Relaxed structures: BaO3

In BaO3, a fraction x of the O atoms was replaced by S. Every composition used one cell of 8 atoms with 6 of these sites, and the atoms and the lattice relaxed.

Ba2SO5 (C2), relaxed in PBEsol (VASP):
{"group": "C2", "cell": {"a": 6.651, "b": 6.718, "c": 6.352, "beta": 91.22}, "sites": [["Ba", "2a", 0, 0.9822, 0], ["Ba", "2b", 0, 0.478, 0.5], ["O", "2b", 0, 0.9874, 0.5], ["O", "4c", 0.1327, 0.1135, 0.3781], ["O", "4c", 0.1454, 0.6099, 0.1344], ["S", "2a", 0, 0.4652, 0]]}

Ba2SO5 (C2), relaxed in r2SCAN (VASP):
{"group": "C2", "cell": {"a": 6.675, "b": 6.789, "c": 6.447, "beta": 91.23}, "sites": [["Ba", "2a", 0, 0.9819, 0], ["Ba", "2b", 0, 0.4776, 0.5], ["O", "2b", 0, 0.9872, 0.5], ["O", "4c", 0.131, 0.1131, 0.3774], ["O", "4c", 0.1427, 0.6097, 0.1347], ["S", "2a", 0, 0.4674, 0]]}

Ba2SO5 (C2), relaxed in LDA (SIESTA):
{"group": "C2", "cell": {"a": 6.647, "b": 6.583, "c": 6.271, "beta": 91.23}, "sites": [["Ba", "2a", 0, 0.9798, 0], ["Ba", "2b", 0, 0.4821, 0.5], ["O", "2b", 0, 0.985, 0.5], ["O", "4c", 0.1339, 0.1135, 0.3793], ["O", "4c", 0.1496, 0.612, 0.1343], ["S", "2a", 0, 0.4618, 0]]}

BaS2O (Aea2), unstable to distortion according to a learned potential, relaxed in PBEsol (VASP):
{"group": "Aea2", "cell": {"a": 8.233, "b": 7.796, "c": 6.444}, "sites": [["Ba", "4a", 0, 0, 0.0326], ["O", "4a", 0, 0, 0.45], ["S", "8b", 0.1334, 0.1196, 0.5986]]}

BaS2O (Aea2), unstable to distortion according to a learned potential, relaxed in r2SCAN (VASP):
{"group": "Aea2", "cell": {"a": 8.312, "b": 7.93, "c": 6.538}, "sites": [["Ba", "4a", 0, 0, 0.0339], ["O", "4a", 0, 0, 0.4518], ["S", "8b", 0.131, 0.1199, 0.5971]]}

Ba2S5O (C2), unstable to distortion according to a learned potential, relaxed in PBEsol (VASP) (doubtful: two programs disagree under PBEsol):
{"group": "C2", "cell": {"a": 8.506, "b": 7.215, "c": 6.883, "beta": 90.81}, "sites": [["Ba", "2a", 0, 0.9965, 0], ["Ba", "2b", 0, 0.488, 0.5], ["O", "2a", 0, 0.4704, 0], ["S", "2b", 0, 0.9496, 0.5], ["S", "4c", 0.144, 0.6057, 0.1121], ["S", "4c", 0.1663, 0.1219, 0.3768]]}

Ba2S5O (C2), unstable to distortion according to a learned potential, relaxed in r2SCAN (VASP) (doubtful: two programs disagree under PBEsol):
{"group": "C2", "cell": {"a": 8.496, "b": 7.293, "c": 7.216, "beta": 90.59}, "sites": [["Ba", "2a", 0, 0.9985, 0], ["Ba", "2b", 0, 0.4903, 0.5], ["O", "2a", 0, 0.4716, 0], ["S", "2b", 0, 0.9511, 0.5], ["S", "4c", 0.1398, 0.6039, 0.1152], ["S", "4c", 0.1616, 0.1203, 0.3722]]}
